Relaxed structures: ScS

In ScS, a fraction x of the S atoms was replaced by Se. Every composition used one cell of 12 atoms with 6 of these sites, and the atoms and the lattice relaxed.

ScS (P63/mmc), relaxed in r2SCAN-L (VASP):
{"group": "P6_3/mmc", "cell": {"a": 3.609, "c": 6.36}, "sites": [["S", "2d", "1/3", "2/3", 0.75], ["Sc", "2a", 0, 0, 0]]}

ScS (P63/mmc), relaxed in vdW-DF-C09 (SIESTA):
{"group": "P6_3/mmc", "cell": {"a": 3.554, "c": 6.392}, "sites": [["S", "2d", "1/3", "2/3", 0.75], ["Sc", "2a", 0, 0, 0]]}

Sc3SeS2 (Cmcm), relaxed in PBEsol (our DFT code):
{"group": "Cmcm", "cell": {"a": 10.851, "b": 6.245, "c": 6.44}, "sites": [["S", "8g", 0.1643, 0.1689, 0.25], ["Sc", "4a", 0, 0, 0], ["Sc", "8e", 0.1772, 0.5, 0], ["Se", "4c", 0, 0.3397, 0.75]]}

Sc3SeS2 (Cmcm), relaxed in r2SCAN-L (VASP):
{"group": "Cmcm", "cell": {"a": 11.051, "b": 6.362, "c": 6.426}, "sites": [["S", "8g", 0.1645, 0.1689, 0.25], ["Sc", "4a", 0, 0, 0], ["Sc", "8e", 0.1779, 0.5, 0], ["Se", "4c", 0, 0.3394, 0.75]]}

Sc3SeS2 (Cmcm), relaxed in HSE06 (our DFT code):
{"group": "Cmcm", "cell": {"a": 11.009, "b": 6.335, "c": 6.426}, "sites": [["S", "8g", 0.1644, 0.169, 0.25], ["Sc", "4a", 0, 0, 0], ["Sc", "8e", 0.1781, 0.5, 0], ["Se", "4c", 0, 0.3396, 0.75]]}

Sc3Se2S (Cmcm), relaxed in PBEsol (our DFT code):
{"group": "Cmcm", "cell": {"a": 11.039, "b": 6.343, "c": 6.52}, "sites": [["S", "4c", 0, 0.3291, 0.75], ["Sc", "4a", 0, 0, 0], ["Sc", "8e", 0.1554, 0.5, 0], ["Se", "8g", 0.1697, 0.1635, 0.25]]}

Sc3Se2S (Cmcm), relaxed in r2SCAN-L (VASP):
{"group": "Cmcm", "cell": {"a": 11.266, "b": 6.471, "c": 6.495}, "sites": [["S", "4c", 0, 0.3292, 0.75], ["Sc", "4a", 0, 0, 0], ["Sc", "8e", 0.1538, 0.5, 0], ["Se", "8g", 0.1697, 0.1637, 0.25]]}

Sc3Se2S (Cmcm), relaxed in HSE06 (our DFT code):
{"group": "Cmcm", "cell": {"a": 11.227, "b": 6.442, "c": 6.49}, "sites": [["S", "4c", 0, 0.3291, 0.75], ["Sc", "4a", 0, 0, 0], ["Sc", "8e", 0.1534, 0.5, 0], ["Se", "8g", 0.1698, 0.1636, 0.25]]}

Sc3Se2S (Cmcm), relaxed in vdW-DF-C09 (SIESTA):
{"group": "Cmcm", "cell": {"a": 11.088, "b": 6.361, "c": 6.544}, "sites": [["S", "4c", 0, 0.3284, 0.75], ["Sc", "4a", 0, 0, 0], ["Sc", "8e", 0.1539, 0.5, 0], ["Se", "8g", 0.1702, 0.163, 0.25]]}

Sc6Se5S (P-62m), relaxed in PBEsol (our DFT code):
{"group": "P-62m", "cell": {"a": 6.398, "c": 6.577}, "sites": [["S", "1b", 0, 0, 0.5], ["Sc", "6i", 0, 0.6787, 0.2538], ["Se", "2d", "1/3", "2/3", 0.5], ["Se", "3f", 0, 0.3393, 0]]}

Sc6Se5S (P-62m), relaxed in r2SCAN-L (VASP):
{"group": "P-62m", "cell": {"a": 6.535, "c": 6.544}, "sites": [["S", "1b", 0, 0, 0.5], ["Sc", "6i", 0, 0.6809, 0.2543], ["Se", "2d", "1/3", "2/3", 0.5], ["Se", "3f", 0, 0.3396, 0]]}

Sc6Se5S (P-62m), relaxed in HSE06 (our DFT code):
{"group": "P-62m", "cell": {"a": 6.505, "c": 6.543}, "sites": [["S", "1b", 0, 0, 0.5], ["Sc", "6i", 0, 0.6817, 0.2544], ["Se", "2d", "1/3", "2/3", 0.5], ["Se", "3f", 0, 0.3402, 0]]}

ScSe (P63/mmc), relaxed in r2SCAN (our DFT code):
{"group": "P6_3/mmc", "cell": {"a": 3.799, "c": 6.603}, "sites": [["Sc", "2a", 0, 0, 0], ["Se", "2d", "1/3", "2/3", 0.75]]}

ScSe (P63/mmc), relaxed in r2SCAN-L (VASP):
{"group": "P6_3/mmc", "cell": {"a": 3.799, "c": 6.601}, "sites": [["Sc", "2a", 0, 0, 0], ["Se", "2d", "1/3", "2/3", 0.75]]}

ScSe (P63/mmc), relaxed in HSE06 (our DFT code):
{"group": "P6_3/mmc", "cell": {"a": 3.779, "c": 6.6}, "sites": [["Sc", "2a", 0, 0, 0], ["Se", "2c", "1/3", "2/3", 0.25]]}

ScSe (P63/mmc), relaxed in vdW-DF-C09 (SIESTA):
{"group": "P6_3/mmc", "cell": {"a": 3.73, "c": 6.669}, "sites": [["Sc", "2a", 0, 0, 0], ["Se", "2d", "1/3", "2/3", 0.75]]}
